Relaxed structures: Ga2AlAs3

In Ga2AlAs3, a fraction x of the Al atoms was replaced by Sc. Every composition used one cell of 12 atoms with 2 of these sites, and the atoms and the lattice relaxed.

Ga4ScAlAs6 (Cm), relaxed in PBE (VASP):
{"group": "Cm", "cell": {"a": 15.248, "b": 4.09, "c": 9.841, "beta": 105.55}, "sites": [["Al", "2a", 0.4465, 0.5, 0.3926], ["As", "2a", 0.0958, 0, 0.5708], ["As", "2a", 0.15, 0, 0.1861], ["As", "2a", 0.263, 0.5, 0.8837], ["As", "2a", 0.3197, 0.5, 0.5111], ["As", "2a", 0.4347, 0, 0.2472], ["As", "2a", 0.4873, 0, 0.8506], ["Ga", "2a", 0.0544, 0.5, 0.1173], ["Ga", "2a", 0.1083, 0.5, 0.7196], ["Ga", "2a", 0.2208, 0, 0.4479], ["Ga", "2a", 0.3908, 0.5, 0.7715], ["Sc", "2a", 0.2787, 0, 0.0515]]}
